Relaxed structures: Cd2SSe

The S and Se atoms of Cd2SSe were arranged in different patterns on the sites that they share. All patterns used one cell of 16 atoms with 8 of these sites, and the atoms and the lattice relaxed.

Cd2SSe (P1), relaxed in r2SCAN (VASP):
16
Lattice="-4.384 -2.1275 -6.5058 -7.8487 2.1276 -0.0041 3.4646 4.255 -6.5017" pbc="T T T"
Se -2.788 2.128 -11.237
S -7.009 2.128 -10.683
Cd -6.844 4.255 -9.252
Cd -3.333 2.128 -8.647
S -4.599 0 -7.998
S -4.599 4.255 -7.998
Se -8.81 -0.001 -7.469
Se -0.961 2.127 -7.465
Cd -8.613 2.127 -5.926
Cd -0.764 4.254 -5.921
Cd -4.854 0 -5.449
Cd -4.854 4.255 -5.449
Se -6.253 2.128 -4.735
S -2.625 0 -4.177
Cd -2.46 2.128 -2.746
Cd -6.797 2.128 -2.146

Cd2SSe (P1), relaxed in PBEsol (VASP):
16
Lattice="-4.3507 -2.1086 -6.4513 -7.7878 2.1085 -0.0048 3.4375 4.2182 -6.4471" pbc="T T T"
Se -2.769 2.11 -11.141
S -6.957 2.108 -10.595
Cd -6.788 4.217 -9.178
Cd -3.307 2.109 -8.571
S -4.565 0 -7.931
S -4.565 4.218 -7.931
Se -8.74 0.001 -7.409
Se -0.952 2.11 -7.405
Cd -8.548 2.11 -5.875
Cd -0.76 4.219 -5.87
Cd -4.817 0.001 -5.404
Cd -4.817 4.218 -5.404
Se -6.206 2.11 -4.694
S -2.607 -0.001 -4.144
Cd -2.438 2.108 -2.726
Cd -6.745 2.108 -2.124

Cd2SSe (started in P1), relaxed in LDA (CP2K):
{"group": "Cm", "cell": {"a": 15.48, "b": 4.185, "c": 7.246, "beta": 117.87}, "sites": [["Cd", "2a", 0.0051, 0, 0.6808], ["Cd", "2a", 0.2493, 0.5, 0.0773], ["Cd", "2a", 0.2497, 0, 0.5885], ["Cd", "2a", 0.4941, 0, 0.1517], ["S", "2a", 0.0642, 0.5, 0.8993], ["S", "2a", 0.3094, 0, 0.9763], ["Se", "2a", 0.0597, 0, 0.3911], ["Se", "2a", 0.3148, 0.5, 0.4811]]}

Cd2SSe (Pmc21), relaxed in LDA (CP2K):
{"group": "Pmc2_1", "cell": {"a": 4.184, "b": 7.246, "c": 6.843}, "sites": [["Cd", "2a", 0, 0.1746, 0.0016], ["Cd", "2b", 0.5, 0.3409, 0.4856], ["S", "2b", 0.5, 0.3353, 0.1177], ["Se", "2a", 0, 0.1681, 0.6194]]}

Cd2SSe (Pmn21), relaxed in r2SCAN (VASP):
{"group": "Pmn2_1", "cell": {"a": 4.25, "b": 7.378, "c": 6.923}, "sites": [["Cd", "2a", 0, 0.0736, 0.4851], ["Cd", "2a", 0, 0.4073, 0.0037], ["S", "2a", 0, 0.0784, 0.1153], ["Se", "2a", 0, 0.4107, 0.6203]]}

Cd2SSe (Pmn21), relaxed in LDA (CP2K):
{"group": "Pmn2_1", "cell": {"a": 4.182, "b": 7.252, "c": 6.837}, "sites": [["Cd", "2a", 0, 0.0745, 0.4846], ["Cd", "2a", 0, 0.4075, 0.003], ["S", "2a", 0, 0.078, 0.1156], ["Se", "2a", 0, 0.4111, 0.6211]]}
